Ni3Ag3O4 (R-3m)

This crystal was built from Cu3O2 (R-3m) by replacing Cu by Au, then replacing 50% of the Au by Ag in an ordered pattern, then replacing Au by Ni.

How was it computed?
We optimised the atoms and lattice with plane-wave r2SCAN in our DFT code, keeping the symmetry. We then ran PBEsol+SOC (VASP) on the result. For comparison we relaxed it with PBEsol (our DFT code).

Computing times, on virtual CPUs of a shared AMD EPYC server
Method | k-points | One run
r2SCAN (our DFT code) | 6×6×6 | 98 s on 1 CPU
PBEsol (our DFT code) | 6×6×6 | 47 s on 1 CPU
PBEsol+SOC (VASP) | 6×6×6 | not given
MN15-L (VASP) | 6×6×6 | not given
r2SCAN (our DFT code, second run) | 6×6×6 | 89 s on 1 CPU
HSE06 (our DFT code) | 6×6×6 | 2.6 min on 12 CPUs
PBEsol+DMFT (w2dynamics) | 6×6×6 | not given
One run is the wall time to compute the 10-atom cell from scratch, at fixed geometry with those k-points, plus any analysis of its bands, orbitals and charges, which differs between methods. DMFT's k-points and times are for primitive cells, which can have fewer atoms, and one run covers its bands and all the iterations of its loop.

A machine-learned potential finds that this structure, once disturbed, distorts and gains at least 122 meV per atom. r2SCAN tends to overstate a metal's moments. The density of states is a broadened average over interpolated bands, and can be 20% or more from the value at the Fermi level itself. The spins were started parallel, and another order may lie lower.

What does the calculation predict?
Formation energy (eV/atom): r2SCAN gives −0.195
Spin moment per atom (μB): r2SCAN gives 0.49, PBEsol gives 0.09, PBEsol+SOC gives 0.11
Volume per atom (Å³): r2SCAN gives 14.46
Density of states at E_F (states/eV per atom): r2SCAN gives 0.59, PBEsol gives 0.62, PBEsol+SOC gives 0.71

It has no band gap in r2SCAN, and the states at the Fermi level are mainly Ni d. The machine-learned potential PET-OMat-S disagrees on the volume per atom, giving 15.97 Å³. Dynamical mean-field theory (PBEsol+DMFT in w2dynamics; U = 8.9 eV and J = 0.93 eV on Ni d; a static U of 8 eV on O p) describes the paramagnet at 600 K. Such results depend on U and J, and some true Mott insulators stay metals. The paramagnet is a bad metal, in which d electrons of Ni scatter too strongly to form quasiparticles, so it has no mass enhancement. It has unscreened d moments of up to 1.6 μB.

What is known of its stability?
At 0 K, r2SCAN finds no imaginary vibration at the zone centre, though PBEsol finds almost no stiffness against one strain.

Where are the atoms?
The crystal is trigonal (R-3m). Its primitive cell in fractional coordinates:
a, b, c = 5.726, 5.726, 5.726 Å; α, β, γ = 64.06°, 115.94°, 115.94°
O 0.8432 0.1568 0.1568
O 0.3841 0.6159 0.6159
O 0.6568 0.3432 0.3432
O 0.1159 0.8841 0.8841
Ag 0.25 0.25 0.25
Ag 0.75 0.25 0.75
Ag 0.75 0.75 0.25
Ni 0.75 0.75 0.75
Ni 0.25 0.75 0.25
Ni 0.25 0.25 0.75